Relaxed structures: Pd2Au2Bi

Films of Pd2Au2Bi with (100) faces were cut to different thicknesses. Each has the bulk's composition, and bare surfaces. Indices refer to the conventional cell of the ordered crystal (P4/mbm). The in-plane lattice was held at the bulk's, and all atoms relaxed.

The (100) surface of Pd2Au2Bi (P4/mbm), 3.6 Å film, relaxed in r2SCAN:
5
Lattice="7.2463 0 0 0 3.5962 0 0 0 15.2408" pbc="T T F"
Pd 4.45 0 6.528
Au 2.26 1.798 6.78
Bi 0 0 7.62
Au 4.986 1.798 8.461
Pd 2.796 0 8.713

The (100) surface of Pd2Au2Bi (P4/mbm), 3.6 Å film, relaxed in PBEsol:
5
Lattice="7.2305 0 0 0 3.5025 0 0 0 15.2408" pbc="T T F"
Pd 4.453 0 6.542
Au 2.275 1.751 6.741
Bi 0 0 7.62
Au 4.956 1.751 8.499
Pd 2.778 0 8.699

The (100) surface of Pd2Au2Bi (P4/mbm), 7.2 Å film, relaxed in r2SCAN:
10
Lattice="7.2463 0 0 0 3.5962 0 0 0 18.856" pbc="T T F"
Bi 0 0 6.701
Pd 3.623 0 6.827
Au 1.934 1.798 7.999
Au 5.312 1.798 7.999
Pd 0 0 9.355
Pd 3.623 0 9.501
Au 1.689 1.798 10.857
Au 5.557 1.798 10.857
Pd 0 0 12.029
Bi 3.623 0 12.155

The (100) surface of Pd2Au2Bi (P4/mbm), 7.2 Å film, relaxed in PBEsol:
10
Lattice="7.2305 0 0 0 3.5025 0 0 0 18.856" pbc="T T F"
Bi 0 0 6.687
Pd 3.615 0 6.84
Au 1.924 1.751 8.022
Au 5.307 1.751 8.022
Pd 0 0 9.35
Pd 3.615 0 9.506
Au 1.692 1.751 10.834
Au 5.539 1.751 10.834
Pd 0 0 12.016
Bi 3.615 0 12.169

The (100) surface of Pd2Au2Bi (P4/mbm), 10.8 Å film, relaxed in r2SCAN:
15
Lattice="7.2463 0 0 0 3.5962 0 0 0 22.4713" pbc="T T F"
Au 2.356 1.798 6.735
Pd 4.462 0 6.943
Bi 0.005 0 7.061
Pd 2.291 0 8.784
Au 4.653 1.798 8.972
Pd 6.664 0 9.71
Au 1.286 1.798 10.651
Bi 3.623 0 11.236
Au 5.96 1.798 11.82
Pd 0.583 0 12.761
Au 2.593 1.798 13.499
Pd 4.955 0 13.687
Bi 7.241 0 15.41
Pd 2.784 0 15.528
Au 4.891 1.798 15.736

The (100) surface of Pd2Au2Bi (P4/mbm), 10.8 Å film, relaxed in PBEsol:
15
Lattice="7.2305 0 0 0 3.5025 0 0 0 22.4713" pbc="T T F"
Au 2.29 1.751 6.723
Pd 4.397 0 6.917
Bi 7.158 0 7.083
Pd 2.267 0 8.781
Au 4.616 1.751 8.961
Pd 6.641 0 9.727
Au 1.288 1.751 10.666
Bi 3.615 0 11.236
Au 5.943 1.751 11.805
Pd 0.589 0 12.744
Au 2.614 1.751 13.51
Pd 4.964 0 13.69
Bi 0.072 0 15.388
Pd 2.834 0 15.554
Au 4.941 1.751 15.749

The (100) surface of Pd2Au2Bi (P4/mbm), 14.5 Å film, relaxed in r2SCAN:
20
Lattice="7.2463 0 0 0 3.5962 0 0 0 26.0866" pbc="T T F"
Au 2.286 1.798 6.602
Pd 4.408 0 6.773
Bi 7.131 0 7.215
Pd 2.343 0 8.643
Au 4.674 1.798 8.815
Pd 6.555 0 9.903
Au 1.327 1.798 10.405
Bi 3.793 0 11.069
Au 6.223 1.798 12.117
Pd 1.115 0 12.452
Pd 4.738 0 13.635
Au 2.6 1.798 13.969
Bi 0.17 0 15.018
Au 4.95 1.798 15.682
Pd 2.932 0 16.184
Au 1.051 1.798 17.271
Pd 5.966 0 17.444
Bi 3.507 0 18.872
Pd 0.785 0 19.314
Au 5.909 1.798 19.485

The (100) surface of Pd2Au2Bi (P4/mbm), 14.5 Å film, relaxed in PBEsol:
20
Lattice="7.2305 0 0 0 3.5025 0 0 0 26.0866" pbc="T T F"
Au 2.352 1.751 6.613
Pd 4.478 0 6.713
Bi 7.16 0 7.432
Pd 2.51 0 8.657
Au 4.718 1.751 8.784
Pd 6.384 0 10.09
Au 1.215 1.751 10.245
Bi 3.708 0 11.182
Au 6.167 1.751 12.243
Pd 1.076 0 12.327
Pd 4.691 0 13.76
Au 2.551 1.751 13.844
Bi 0.093 0 14.904
Au 4.831 1.751 15.842
Pd 2.769 0 15.996
Au 1.102 1.751 17.303
Pd 6.125 0 17.429
Bi 3.545 0 18.654
Pd 0.863 0 19.373
Au 5.967 1.751 19.474
